Relaxed structures from a DFT study of Ga on Y's site in Y2O3 (Ia-3)

They can include metastable forms and reference structures, such as a clean host or a free molecule. Learned potentials proposed many of the starting structures, and made any amorphous part.

A periodic cell (GaO48Y31, charge +2), relaxed in DD-RSH-CAM:
80
Lattice="0 0 -10.6087 0 10.6087 0 10.6087 0 0" pbc="T T T"
Y 5.344 0.006 -10.593
Y 7.978 2.276 -10.594
Y 2.696 3.005 -10.559
Y 0.031 5.294 -10.597
Y 7.97 7.624 -10.593
Y 2.854 8.217 -10.463
Ga 0.24 0.29 -10.365
O 3.867 1.371 -9.551
O 6.849 3.874 -9.568
O 1.514 6.722 -9.547
O 1.314 9.673 -9.473
O 9.007 9.1 -9.387
O 9.746 1.375 -9.339
O 1.081 3.832 -9.215
O 6.354 6.755 -9.223
O 4.277 9.108 -9.168
O 6.747 1.04 -9.135
O 3.958 4.247 -9.113
O 9.257 6.301 -9.142
Y 5.348 2.648 -8.295
Y 10.565 7.954 -8.348
Y 7.638 5.283 -7.957
Y 8.335 10.544 -7.956
Y 3.039 0.037 -7.934
Y 2.329 5.312 -7.934
Y 0.054 2.644 -7.603
Y 5.34 7.914 -7.574
O 1.413 1.006 -6.79
O 9.256 4.219 -6.802
O 3.932 6.351 -6.755
O 6.704 9.543 -6.781
O 4.276 1.457 -6.699
O 6.382 3.796 -6.683
O 1.067 6.794 -6.682
O 9.635 9.12 -6.657
O 9.182 1.374 -6.379
O 1.508 3.9 -6.362
O 6.806 6.657 -6.356
O 3.799 9.227 -6.335
Y 10.605 0.007 -5.289
Y 2.7 2.322 -5.325
Y 7.987 2.967 -5.31
Y 0.021 5.28 -5.339
Y 5.329 5.279 -5.302
Y 2.664 7.595 -5.27
Y 7.954 8.29 -5.35
Y 5.333 10.587 -5.309
O 6.814 1.339 -4.253
O 9.123 6.661 -4.272
O 3.86 3.893 -4.25
O 1.481 9.222 -4
O 1.123 1.524 -3.909
O 9.596 3.814 -3.928
O 4.256 6.75 -3.908
O 6.338 9.085 -3.925
O 9.188 9.523 -3.904
O 3.954 1.041 -3.802
O 6.726 4.227 -3.82
O 1.368 6.329 -3.817
Y 10.48 7.873 -3.117
Y 5.367 2.643 -2.994
Y 2.385 0.123 -2.685
Y 3.031 5.269 -2.654
Y 8.308 5.262 -2.652
Y 7.596 10.492 -2.671
Y 0.081 2.729 -2.338
Y 5.298 7.904 -2.304
O 9.29 1.057 -1.655
O 1.437 4.221 -1.466
O 6.713 6.324 -1.504
O 6.428 1.445 -1.372
O 4.286 3.776 -1.376
O 9.647 6.826 -1.387
O 3.766 9.507 -1.429
O 9.779 10.395 -1.239
O 9.163 3.875 -1.065
O 6.705 9.188 -1.053
O 3.859 6.648 -1.016
O 1.416 1.296 -0.91
Y 5.366 5.258 -0.006

A periodic cell (GaO48Y31, charge -1, net moment 1 μB), relaxed in DD-RSH-CAM:
80
Lattice="0 0 -10.6087 0 10.6087 0 10.6087 0 0" pbc="T T T"
Ga 10.479 10.489 -10.18
O 3.832 1.406 -9.56
O 6.804 3.926 -9.58
O 1.488 6.707 -9.54
O 9.123 9.241 -9.513
O 9.609 1.379 -9.247
O 1.039 3.831 -9.241
O 6.359 6.81 -9.245
O 4.231 9.156 -9.224
O 6.707 1.064 -9.138
O 3.944 4.286 -9.133
O 9.219 6.377 -9.131
O 1.285 9.602 -9.126
Y 5.312 2.667 -8.331
Y 10.595 7.935 -8.285
Y 2.989 0.032 -7.982
Y 2.307 5.3 -7.974
Y 7.601 5.31 -7.977
Y 8.265 0.005 -7.929
Y 0.011 2.65 -7.632
Y 5.285 7.963 -7.628
O 1.371 1.059 -6.816
O 9.222 4.253 -6.816
O 3.916 6.357 -6.801
O 6.663 9.557 -6.799
O 4.248 1.487 -6.713
O 6.353 3.828 -6.697
O 1.043 6.777 -6.702
O 9.528 9.116 -6.691
O 9.103 1.399 -6.383
O 1.473 3.916 -6.379
O 6.772 6.688 -6.372
O 3.806 9.233 -6.385
Y 5.279 0 -5.315
Y 10.594 0 -5.316
Y 2.636 2.295 -5.315
Y 7.956 3.012 -5.299
Y 5.297 5.307 -5.315
Y 10.602 5.298 -5.315
Y 2.639 7.614 -5.324
Y 7.941 8.3 -5.304
O 1.447 9.225 -4.361
O 6.755 1.394 -4.295
O 3.803 3.931 -4.274
O 9.104 6.67 -4.285
O 1.018 1.477 -3.988
O 3.909 1.043 -3.864
O 9.566 3.841 -3.939
O 1.384 6.341 -3.87
O 4.259 6.805 -3.937
O 6.333 9.123 -3.947
O 6.678 4.263 -3.826
O 9.206 9.557 -3.846
Y 5.272 2.65 -3.017
Y 0.017 7.961 -3.03
Y 7.608 0.035 -2.677
Y 3 5.341 -2.658
Y 8.32 5.298 -2.655
Y 2.286 10.593 -2.639
Y 0.034 2.627 -2.308
Y 5.31 7.981 -2.309
O 9.074 1.273 -1.707
O 1.274 8.896 -1.565
O 1.396 4.353 -1.472
O 6.702 6.374 -1.498
O 3.975 9.589 -1.491
O 6.292 1.496 -1.39
O 4.274 3.867 -1.407
O 9.548 6.804 -1.403
O 1.701 1.54 -1.272
O 6.806 9.244 -1.051
O 9.145 3.969 -1.019
O 3.851 6.704 -1.049
Y 7.992 2.281 -0.072
Y 5.297 0.018 -0.017
Y 2.658 3.018 -0.048
Y 0.01 5.333 -0.024
Y 5.323 5.315 -0.019
Y 7.966 7.626 -0.032
Y 2.637 8.308 -0.044

A periodic cell (GaO48Y31, charge +1, net moment 1 μB), relaxed in DD-RSH-CAM:
80
Lattice="0 0 -10.6087 0 10.6087 0 10.6087 0 0" pbc="T T T"
Ga 10.495 0.141 -10.605
Y 7.982 2.265 -10.59
Y 2.632 2.989 -10.576
Y 0.006 5.3 -10.607
O 9.192 9.31 -9.675
O 3.86 1.395 -9.556
O 6.813 3.915 -9.559
O 1.493 6.737 -9.553
O 1.253 9.751 -9.459
O 9.694 1.398 -9.295
O 1.049 3.857 -9.211
O 6.353 6.805 -9.231
O 4.204 9.131 -9.205
O 6.724 1.045 -9.124
O 3.926 4.262 -9.115
O 9.229 6.398 -9.128
Y 10.583 7.97 -8.388
Y 5.332 2.672 -8.306
Y 7.614 5.313 -7.954
Y 8.356 10.593 -7.986
Y 3.048 0.066 -7.95
Y 2.305 5.323 -7.939
Y 0.032 2.635 -7.62
Y 5.302 7.953 -7.592
O 1.402 1.002 -6.788
O 9.239 4.245 -6.805
O 3.917 6.366 -6.767
O 6.699 9.563 -6.797
O 4.259 1.476 -6.692
O 6.364 3.826 -6.687
O 1.039 6.816 -6.696
O 9.59 9.124 -6.726
O 9.154 1.375 -6.379
O 6.79 6.688 -6.351
O 1.493 3.905 -6.349
O 3.801 9.245 -6.346
Y 2.662 2.301 -5.279
Y 7.969 2.99 -5.311
Y 0.004 5.293 -5.31
Y 5.306 5.3 -5.3
Y 2.644 7.617 -5.278
Y 7.958 8.308 -5.326
Y 0.008 10.602 -5.288
Y 5.316 10.602 -5.285
O 6.806 1.368 -4.243
O 3.828 3.908 -4.249
O 9.136 6.693 -4.244
O 1.478 9.223 -4.105
O 1.054 1.483 -3.887
O 9.565 3.805 -3.913
O 4.246 6.775 -3.917
O 6.365 9.115 -3.921
O 3.91 1.042 -3.782
O 6.693 4.246 -3.823
O 1.367 6.351 -3.805
O 9.227 9.546 -3.836
Y 5.323 2.647 -2.991
Y 10.553 7.924 -2.996
Y 8.303 5.277 -2.652
Y 2.279 0.054 -2.578
Y 3 5.281 -2.649
Y 7.628 10.579 -2.633
Y 10.596 2.627 -2.253
Y 5.305 7.941 -2.318
O 1.38 4.225 -1.471
O 6.695 6.353 -1.489
O 3.894 9.55 -1.471
O 9.288 0.906 -1.363
O 6.397 1.472 -1.375
O 4.249 3.797 -1.372
O 9.567 6.766 -1.384
O 0.92 9.245 -1.125
O 6.757 9.219 -1.053
O 9.131 3.888 -1.037
O 3.824 6.679 -1.05
O 1.351 1.343 -0.917
Y 5.32 0.009 0
Y 5.321 5.289 -0.002
Y 7.966 7.636 -0.023
Y 2.726 8.284 -0.001

A periodic cell (GaO48Y31, charge +4), relaxed in DD-RSH-CAM:
80
Lattice="0 0 -10.6087 0 10.6087 0 10.6087 0 0" pbc="T T T"
Y 5.338 0.013 -10.606
Y 7.942 2.286 -10.557
Y 2.726 3.029 -10.569
Y 0.03 5.295 -10.6
Y 2.89 8.212 -10.468
Ga 0.476 0.452 -10.141
O 9.021 9.46 -9.986
O 3.845 1.377 -9.572
O 6.849 3.9 -9.568
O 1.522 6.715 -9.564
O 6.359 6.773 -9.262
O 1.362 9.681 -9.335
O 9.816 1.405 -9.236
O 1.084 3.839 -9.228
O 9.25 6.477 -9.16
O 4.305 9.128 -9.184
O 6.744 1.06 -9.116
O 3.955 4.249 -9.135
Y 5.34 2.671 -8.288
Y 0.081 7.909 -8.304
Y 7.64 5.317 -7.962
Y 3.07 0.04 -7.912
Y 8.329 0.069 -7.899
Y 2.361 5.3 -7.943
Y 0.077 2.693 -7.568
Y 5.339 7.928 -7.591
O 1.42 1.022 -6.776
O 9.264 4.255 -6.818
O 3.935 6.363 -6.777
O 9.587 9.154 -6.815
O 6.729 9.576 -6.819
O 4.283 1.484 -6.699
O 6.388 3.829 -6.706
O 1.067 6.819 -6.714
O 9.165 1.386 -6.372
O 1.534 3.926 -6.358
O 6.807 6.683 -6.38
O 3.82 9.234 -6.339
Y 7.947 8.295 -5.38
Y 0.023 0.009 -5.298
Y 5.334 -0.001 -5.341
Y 2.709 2.332 -5.32
Y 7.968 2.995 -5.329
Y 0.03 5.278 -5.343
Y 5.329 5.291 -5.317
Y 2.686 7.603 -5.281
O 6.814 1.353 -4.274
O 3.865 3.901 -4.257
O 9.126 6.659 -4.307
O 6.324 9.074 -3.969
O 1.477 9.217 -4.031
O 1.094 1.498 -3.895
O 9.613 3.796 -3.932
O 4.241 6.747 -3.929
O 9.204 9.54 -3.875
O 3.959 1.042 -3.817
O 6.731 4.233 -3.846
O 1.371 6.326 -3.842
Y 10.491 7.828 -3.142
Y 5.366 2.662 -3.009
Y 2.413 0.098 -2.725
Y 8.316 5.228 -2.689
Y 3.027 5.271 -2.68
Y 7.497 10.479 -2.733
Y 0.094 2.739 -2.335
Y 5.263 7.897 -2.34
O 1.413 4.206 -1.492
O 6.711 6.303 -1.533
O 6.447 1.469 -1.391
O 4.275 3.783 -1.387
O 9.617 6.767 -1.424
O 3.752 9.508 -1.433
O 9.039 0.461 -1.102
O 9.178 3.786 -1.077
O 6.662 9.155 -1.095
O 3.857 6.648 -1.032
O 1.354 1.258 -0.918
O 9.7 9.999 -0.487
Y 7.879 7.53 -0.113
Y 5.349 5.249 -0.021

A periodic cell (GaO48Y31, charge +3, net moment 1 μB), relaxed in HSE06:
80
Lattice="0 0 -10.6087 0 10.6087 0 10.6087 0 0" pbc="T T T"
Y 5.342 0.008 -10.591
Y 7.976 2.279 -10.586
Y 2.704 3.013 -10.56
Y 0.032 5.292 -10.596
Y 2.861 8.209 -10.474
Ga 0.33 0.347 -10.327
O 3.858 1.37 -9.557
O 6.862 3.888 -9.572
O 1.528 6.706 -9.544
O 8.97 9.162 -9.444
O 1.313 9.655 -9.428
O 9.751 1.36 -9.307
O 1.069 3.826 -9.217
O 6.347 6.763 -9.245
O 4.284 9.108 -9.177
O 6.745 1.049 -9.115
O 3.96 4.251 -9.108
O 9.255 6.411 -9.126
Y 5.345 2.658 -8.286
Y 0.055 7.93 -8.307
Y 7.641 5.3 -7.953
Y 3.047 0.038 -7.928
Y 8.294 0.046 -7.859
Y 2.352 5.3 -7.928
Y 0.065 2.662 -7.59
Y 5.334 7.918 -7.579
O 1.41 1.005 -6.794
O 9.266 4.243 -6.815
O 3.936 6.354 -6.762
O 6.698 9.564 -6.787
O 4.282 1.47 -6.694
O 6.385 3.805 -6.684
O 1.069 6.819 -6.683
O 9.601 9.131 -6.731
O 1.521 3.912 -6.353
O 6.81 6.664 -6.361
O 9.178 1.393 -6.348
O 3.795 9.233 -6.332
Y 7.949 8.285 -5.352
Y 0.02 0.008 -5.283
Y 2.706 2.327 -5.318
Y 7.981 2.989 -5.303
Y 0.027 5.284 -5.328
Y 5.327 5.285 -5.3
Y 2.674 7.606 -5.259
Y 5.325 10.594 -5.304
O 6.826 1.342 -4.258
O 3.858 3.9 -4.25
O 9.126 6.667 -4.275
O 1.489 9.226 -4.014
O 1.112 1.516 -3.91
O 9.607 3.806 -3.926
O 4.254 6.758 -3.914
O 6.337 9.078 -3.933
O 9.202 9.533 -3.903
O 3.962 1.042 -3.793
O 6.725 4.235 -3.816
O 1.363 6.335 -3.806
Y 10.486 7.881 -3.098
Y 5.369 2.648 -2.991
Y 2.399 0.116 -2.688
Y 3.019 5.268 -2.66
Y 8.317 5.251 -2.667
Y 7.584 10.496 -2.685
Y 0.075 2.713 -2.331
Y 5.281 7.909 -2.321
O 9.313 0.964 -1.586
O 1.418 4.223 -1.469
O 6.704 6.313 -1.52
O 6.438 1.449 -1.37
O 4.282 3.765 -1.373
O 9.634 6.812 -1.383
O 3.777 9.507 -1.433
O 9.162 3.861 -1.057
O 6.718 9.18 -1.052
O 9.789 10.286 -1.109
O 3.848 6.64 -1.024
O 1.443 1.294 -0.91
Y 7.906 7.551 -0.064
Y 5.348 5.245 -0.01

A periodic cell (GaO48Y31, charge -1, net moment 1 μB), relaxed in HSE06:
80
Lattice="0 0 -10.6087 0 10.6087 0 10.6087 0 0" pbc="T T T"
Y 2.649 2.971 -10.598
Y 7.964 7.585 -10.598
Y 2.623 8.31 -10.579
Y 5.332 10.586 -10.6
O 3.83 1.366 -9.57
O 6.787 3.908 -9.57
O 1.484 6.629 -9.594
O 8.936 9.082 -9.386
O 9.61 1.473 -9.304
O 1.055 3.792 -9.24
O 9.23 6.261 -9.152
O 6.342 6.75 -9.228
O 4.343 9.128 -9.219
O 6.706 1.06 -9.115
O 3.921 4.234 -9.129
O 1.51 9.384 -8.944
Y 5.303 2.636 -8.301
Y 10.597 7.976 -8.33
Y 2.297 5.295 -7.973
Y 7.617 5.285 -7.97
Y 3.012 10.568 -7.955
Y 8.313 10.568 -7.975
Y 0.032 2.625 -7.623
Y 5.335 7.951 -7.61
O 1.404 1.045 -6.78
O 9.236 4.227 -6.807
O 3.933 6.333 -6.81
O 6.701 9.561 -6.769
O 4.286 1.482 -6.664
O 6.355 3.804 -6.69
O 1.039 6.755 -6.699
O 9.589 9.11 -6.643
O 9.15 1.379 -6.371
O 1.494 3.901 -6.356
O 6.809 6.669 -6.349
O 3.856 9.206 -6.336
Y 2.666 2.281 -5.295
Y 7.963 2.978 -5.321
Y 0.001 5.293 -5.326
Y 5.307 5.293 -5.311
Y 2.649 7.593 -5.334
Y 7.978 8.296 -5.301
Y 0.018 10.591 -5.311
Y 5.313 10.591 -5.288
O 6.815 1.361 -4.252
O 3.823 3.914 -4.258
O 9.117 6.659 -4.277
O 1.501 9.22 -4.31
O 1.058 1.473 -3.905
O 9.562 3.799 -3.943
O 4.264 6.787 -3.933
O 6.368 9.104 -3.913
O 3.927 1.026 -3.799
O 6.686 4.239 -3.831
O 1.391 6.315 -3.844
O 9.244 9.557 -3.804
Y 5.311 2.631 -3.004
Y 0.029 7.936 -2.997
Y 3.009 5.307 -2.652
Y 8.3 5.299 -2.666
Y 2.282 10.546 -2.615
Y 7.628 10.576 -2.642
Y 0.003 2.663 -2.331
Y 5.296 7.953 -2.293
O 9.246 1.063 -1.482
O 1.394 4.227 -1.509
O 6.669 6.321 -1.51
O 1.224 8.939 -1.505
O 3.965 9.589 -1.472
O 6.375 1.482 -1.386
O 4.256 3.788 -1.383
O 9.559 6.766 -1.4
O 9.114 3.912 -1.072
O 6.805 9.206 -1.058
O 1.403 1.352 -0.998
O 3.83 6.67 -1.039
Ga 10.51 0.355 -0.109
Y 7.95 2.31 -0.006
Y 0.002 5.293 -0.014
Y 5.3 5.293 -0.006

A periodic cell (GaO48Y31, charge +3, net moment 1 μB), relaxed in DD-RSH-CAM:
80
Lattice="0 0 -10.6087 0 10.6087 0 10.6087 0 0" pbc="T T T"
Y 5.347 0.007 -10.587
Y 7.979 2.28 -10.585
Y 2.706 3.011 -10.561
Y 0.034 5.29 -10.596
Y 2.859 8.216 -10.473
Ga 0.319 0.353 -10.347
O 3.867 1.372 -9.551
O 6.854 3.885 -9.567
O 1.524 6.714 -9.541
O 8.927 9.145 -9.426
O 1.299 9.664 -9.448
O 9.754 1.347 -9.306
O 1.073 3.829 -9.216
O 6.348 6.755 -9.24
O 4.278 9.111 -9.173
O 6.753 1.055 -9.118
O 3.956 4.245 -9.113
O 9.254 6.411 -9.133
Y 5.346 2.657 -8.288
Y 0.052 7.928 -8.308
Y 7.638 5.297 -7.952
Y 3.047 0.043 -7.927
Y 2.347 5.299 -7.933
Y 8.298 0.05 -7.848
Y 0.069 2.658 -7.593
Y 5.329 7.919 -7.573
O 1.416 1.01 -6.783
O 9.264 4.235 -6.813
O 3.93 6.352 -6.755
O 6.703 9.559 -6.777
O 4.279 1.463 -6.695
O 6.389 3.81 -6.687
O 1.07 6.816 -6.692
O 9.6 9.139 -6.73
O 1.518 3.908 -6.359
O 6.803 6.67 -6.365
O 9.184 1.392 -6.348
O 3.799 9.229 -6.333
Y 0.022 0.007 -5.275
Y 2.708 2.325 -5.318
Y 7.982 2.989 -5.303
Y 0.025 5.279 -5.335
Y 5.33 5.283 -5.301
Y 2.677 7.6 -5.26
Y 7.951 8.289 -5.35
Y 5.327 10.592 -5.301
O 6.823 1.341 -4.253
O 9.131 6.665 -4.279
O 3.864 3.896 -4.245
O 1.484 9.223 -4.012
O 1.12 1.514 -3.904
O 9.604 3.813 -3.925
O 4.254 6.754 -3.909
O 6.343 9.084 -3.925
O 9.204 9.522 -3.905
O 3.96 1.045 -3.797
O 6.732 4.231 -3.822
O 1.369 6.332 -3.821
Y 10.485 7.869 -3.112
Y 5.375 2.646 -2.992
Y 2.4 0.117 -2.689
Y 8.323 5.248 -2.668
Y 3.026 5.269 -2.659
Y 7.595 10.497 -2.677
Y 0.077 2.717 -2.331
Y 5.282 7.912 -2.317
O 9.307 0.996 -1.587
O 1.424 4.224 -1.466
O 6.705 6.31 -1.515
O 6.442 1.442 -1.365
O 4.281 3.773 -1.377
O 9.626 6.8 -1.395
O 3.775 9.508 -1.428
O 9.171 3.861 -1.058
O 6.718 9.173 -1.051
O 9.787 10.331 -1.112
O 3.854 6.648 -1.022
O 1.435 1.307 -0.91
Y 7.896 7.529 -0.073
Y 5.345 5.243 -0.006

A periodic cell (GaO48Y31, charge +1, net moment 1 μB), relaxed in DD-RSH-CAM:
80
Lattice="0 0 -10.6087 0 10.6087 0 10.6087 0 0" pbc="T T T"
Y 7.98 2.251 -10.6
Y 2.635 8.387 -10.583
Y 2.686 2.995 -10.547
Ga 10.47 10.604 -10.502
O 9.218 9.295 -9.7
O 3.843 1.379 -9.567
O 6.806 3.915 -9.561
O 1.482 6.726 -9.591
O 9.707 1.359 -9.293
O 1.058 3.835 -9.228
O 9.236 6.38 -9.155
O 6.363 6.806 -9.239
O 4.21 9.128 -9.23
O 1.3 9.675 -9.19
O 6.724 1.038 -9.127
O 3.913 4.243 -9.136
Y 0.02 7.988 -8.352
Y 5.329 2.652 -8.307
Y 2.973 0.021 -7.962
Y 2.299 5.325 -7.961
Y 7.618 5.316 -7.967
Y 8.346 10.584 -7.985
Y 0.033 2.631 -7.626
Y 5.293 7.953 -7.614
O 1.39 1.052 -6.759
O 9.241 4.243 -6.808
O 3.918 6.35 -6.788
O 6.694 9.558 -6.812
O 4.258 1.489 -6.695
O 6.363 3.822 -6.696
O 1.05 6.796 -6.699
O 9.563 9.123 -6.723
O 9.133 1.375 -6.401
O 1.493 3.922 -6.364
O 6.782 6.689 -6.362
O 3.803 9.228 -6.353
Y 5.315 -0.001 -5.318
Y 10.602 0.002 -5.324
Y 2.665 2.314 -5.307
Y 7.961 2.991 -5.323
Y 0.008 5.288 -5.317
Y 5.309 5.299 -5.307
Y 2.656 7.594 -5.299
Y 7.938 8.307 -5.329
O 6.81 1.372 -4.252
O 9.133 6.693 -4.257
O 3.833 3.915 -4.247
O 1.476 9.205 -4.202
O 1.055 1.473 -3.894
O 9.565 3.784 -3.913
O 4.243 6.764 -3.915
O 6.347 9.116 -3.925
O 9.215 9.561 -3.859
O 3.933 1.057 -3.821
O 6.705 4.254 -3.83
O 1.364 6.347 -3.798
Y 5.334 2.655 -3.001
Y 10.54 7.95 -3.049
Y 2.324 0.004 -2.724
Y 8.312 5.279 -2.657
Y 2.992 5.276 -2.643
Y 7.617 10.578 -2.633
Y 10.546 2.577 -2.28
Y 5.285 7.941 -2.305
O 1.386 4.1 -1.478
O 6.703 6.349 -1.491
O 3.874 9.554 -1.489
O 9.261 0.915 -1.352
O 6.38 1.471 -1.381
O 4.255 3.801 -1.367
O 9.609 6.791 -1.399
O 0.864 9.462 -1.255
O 9.125 3.888 -1.048
O 3.791 6.697 -1.042
O 6.755 9.21 -1.05
O 1.364 1.126 -0.927
Y 0.009 5.287 -0.01
Y 5.311 5.31 -0.004
Y 7.973 7.619 -0.031
Y 5.314 10.607 -0.003

A periodic cell (GaO48Y31, charge +3, atomic moments summing to 0.8 μB), relaxed in HSE06:
80
Lattice="0 0 -10.6087 0 10.6087 0 10.6087 0 0" pbc="T T T"
Y 5.34 0.01 -10.593
Y 7.971 2.284 -10.576
Y 2.706 3.006 -10.563
Y 0.03 5.287 -10.594
Y 2.859 8.213 -10.474
Ga 0.325 0.329 -10.291
O 3.856 1.371 -9.555
O 6.856 3.89 -9.566
O 1.521 6.711 -9.552
O 9.045 9.212 -9.519
O 1.342 9.664 -9.401
O 9.753 1.38 -9.308
O 1.074 3.825 -9.218
O 6.356 6.776 -9.241
O 4.289 9.112 -9.179
O 6.744 1.049 -9.118
O 3.957 4.25 -9.113
O 9.256 6.406 -9.128
Y 5.341 2.659 -8.286
Y 0.048 7.937 -8.319
Y 7.638 5.307 -7.951
Y 3.041 0.034 -7.93
Y 8.31 0.026 -7.892
Y 2.346 5.302 -7.935
Y 0.06 2.664 -7.593
Y 5.328 7.92 -7.579
O 1.406 1.007 -6.792
O 9.263 4.243 -6.811
O 3.928 6.353 -6.761
O 6.705 9.56 -6.795
O 4.276 1.472 -6.694
O 6.383 3.81 -6.686
O 1.066 6.818 -6.69
O 9.602 9.13 -6.737
O 9.168 1.382 -6.363
O 1.516 3.91 -6.355
O 6.805 6.671 -6.358
O 3.793 9.233 -6.33
Y 7.951 8.29 -5.353
Y 0.02 0.006 -5.288
Y 2.697 2.323 -5.316
Y 7.978 2.986 -5.31
Y 0.026 5.284 -5.325
Y 5.325 5.286 -5.301
Y 2.668 7.607 -5.26
Y 5.325 10.595 -5.314
O 6.821 1.343 -4.261
O 9.125 6.67 -4.272
O 3.853 3.896 -4.249
O 1.487 9.223 -4.013
O 1.106 1.507 -3.902
O 9.607 3.798 -3.921
O 4.251 6.76 -3.909
O 6.331 9.079 -3.937
O 9.201 9.538 -3.9
O 3.961 1.043 -3.795
O 6.73 4.239 -3.818
O 1.364 6.335 -3.803
Y 10.485 7.881 -3.095
Y 5.37 2.654 -2.993
Y 2.397 0.113 -2.682
Y 3.02 5.266 -2.661
Y 8.322 5.25 -2.662
Y 7.569 10.496 -2.693
Y 0.072 2.701 -2.32
Y 5.285 7.91 -2.315
O 9.302 0.927 -1.558
O 1.42 4.21 -1.472
O 6.72 6.323 -1.51
O 6.44 1.457 -1.372
O 4.287 3.772 -1.374
O 9.642 6.807 -1.38
O 3.777 9.504 -1.434
O 9.16 3.849 -1.058
O 6.717 9.185 -1.053
O 9.78 10.255 -1.083
O 3.847 6.642 -1.023
O 1.429 1.274 -0.899
Y 7.924 7.575 -0.053
Y 5.353 5.255 -0.007

A periodic cell (GaO48Y31, charge +2), relaxed in HSE06:
80
Lattice="0 0 -10.6087 0 10.6087 0 10.6087 0 0" pbc="T T T"
Y 5.339 0.009 -10.596
Y 7.979 2.273 -10.594
Y 2.693 3.004 -10.562
Y 0.028 5.293 -10.593
Y 7.98 7.636 -10.592
Y 2.845 8.215 -10.47
Ga 0.235 0.265 -10.347
O 3.859 1.372 -9.555
O 6.852 3.875 -9.573
O 1.512 6.716 -9.548
O 9.043 9.129 -9.412
O 1.333 9.672 -9.444
O 9.742 1.386 -9.347
O 1.077 3.827 -9.213
O 6.359 6.767 -9.223
O 4.284 9.105 -9.177
O 6.744 1.032 -9.134
O 3.961 4.249 -9.106
O 9.258 6.306 -9.129
Y 5.349 2.645 -8.296
Y 10.576 7.957 -8.345
Y 7.638 5.282 -7.958
Y 8.335 10.549 -7.954
Y 3.029 0.031 -7.942
Y 2.329 5.311 -7.933
Y 0.048 2.646 -7.603
Y 5.333 7.915 -7.576
O 1.405 1.002 -6.794
O 9.256 4.226 -6.804
O 3.931 6.348 -6.758
O 6.702 9.542 -6.791
O 4.272 1.466 -6.702
O 6.375 3.799 -6.681
O 1.065 6.801 -6.679
O 9.637 9.113 -6.657
O 9.169 1.373 -6.38
O 1.508 3.899 -6.357
O 6.807 6.653 -6.356
O 3.789 9.23 -6.336
Y 10.604 0.007 -5.287
Y 2.697 2.317 -5.321
Y 7.985 2.971 -5.313
Y 0.021 5.285 -5.332
Y 5.328 5.284 -5.298
Y 2.658 7.604 -5.267
Y 7.951 8.289 -5.349
Y 5.325 10.591 -5.315
O 6.814 1.341 -4.261
O 9.122 6.669 -4.264
O 3.849 3.899 -4.25
O 1.485 9.222 -4.012
O 1.115 1.524 -3.91
O 9.599 3.81 -3.927
O 4.252 6.758 -3.909
O 6.322 9.08 -3.931
O 9.178 9.529 -3.906
O 3.953 1.038 -3.796
O 6.726 4.233 -3.814
O 1.363 6.335 -3.804
Y 10.48 7.899 -3.094
Y 5.362 2.644 -2.996
Y 2.377 0.12 -2.672
Y 3.023 5.274 -2.653
Y 8.312 5.269 -2.65
Y 7.582 10.494 -2.682
Y 0.081 2.723 -2.336
Y 5.296 7.904 -2.305
O 9.312 1.011 -1.672
O 1.433 4.225 -1.468
O 6.719 6.329 -1.501
O 6.431 1.455 -1.377
O 4.291 3.775 -1.376
O 9.659 6.83 -1.372
O 3.774 9.5 -1.437
O 9.842 10.326 -1.269
O 9.155 3.868 -1.064
O 3.851 6.642 -1.014
O 6.714 9.192 -1.05
O 1.432 1.293 -0.904
Y 5.365 5.26 -0.005

A periodic cell (GaO48Y31), relaxed in HSE06:
80
Lattice="0 0 -10.6087 0 10.6087 0 10.6087 0 0" pbc="T T T"
Ga 0.007 0.003 -10.604
Y 5.307 0.001 -10.604
Y 8.009 2.241 -10.583
Y 2.633 2.976 -10.572
Y 0 5.302 -10.605
Y 5.307 5.306 -10.603
O 9.223 9.293 -9.702
O 3.849 1.39 -9.557
O 6.817 3.911 -9.559
O 1.486 6.723 -9.569
O 9.716 1.382 -9.291
O 1.047 3.847 -9.213
O 6.362 6.81 -9.233
O 4.218 9.13 -9.224
O 1.313 9.71 -9.218
O 6.725 1.034 -9.116
O 3.927 4.26 -9.107
O 9.233 6.391 -9.124
Y 0.018 8.005 -8.359
Y 5.324 2.656 -8.297
Y 2.978 0.031 -7.972
Y 7.622 5.315 -7.958
Y 8.368 10.591 -8.001
Y 2.306 5.323 -7.946
Y 0.032 2.631 -7.626
Y 5.296 7.963 -7.613
O 1.392 1.045 -6.756
O 9.241 4.249 -6.803
O 3.922 6.359 -6.782
O 6.699 9.566 -6.811
O 4.261 1.495 -6.677
O 6.362 3.821 -6.683
O 1.045 6.816 -6.691
O 9.577 9.123 -6.718
O 9.131 1.379 -6.388
O 6.789 6.689 -6.352
O 3.801 9.24 -6.354
O 1.498 3.925 -6.342
Y 0.001 0.001 -5.299
Y 5.308 0 -5.296
Y 2.657 2.305 -5.279
Y 7.966 2.989 -5.309
Y 0.002 5.305 -5.297
Y 5.306 5.304 -5.299
Y 2.647 7.618 -5.288
Y 7.957 8.306 -5.318
O 9.113 6.684 -4.253
O 6.814 1.37 -4.242
O 3.824 3.92 -4.243
O 1.482 9.231 -4.21
O 1.036 1.487 -3.878
O 9.568 3.792 -3.906
O 4.253 6.787 -3.914
O 6.352 9.11 -3.919
O 3.913 1.043 -3.787
O 6.691 4.251 -3.816
O 1.373 6.361 -3.792
O 9.221 9.564 -3.84
Y 5.318 2.643 -2.984
Y 10.581 7.978 -2.972
Y 2.245 0.017 -2.598
Y 2.992 5.295 -2.638
Y 8.31 5.284 -2.647
Y 7.633 10.579 -2.624
Y 5.287 7.952 -2.297
Y 10.591 2.605 -2.236
O 1.382 4.215 -1.474
O 6.686 6.348 -1.493
O 3.885 9.574 -1.48
O 9.299 0.898 -1.379
O 6.396 1.48 -1.372
O 4.251 3.798 -1.364
O 9.567 6.765 -1.384
O 0.897 9.228 -1.304
O 9.122 3.883 -1.027
O 3.794 6.697 -1.036
O 6.764 9.217 -1.038
O 1.387 1.313 -0.892
Y 7.981 7.63 -0.023
Y 2.606 8.366 -0.01
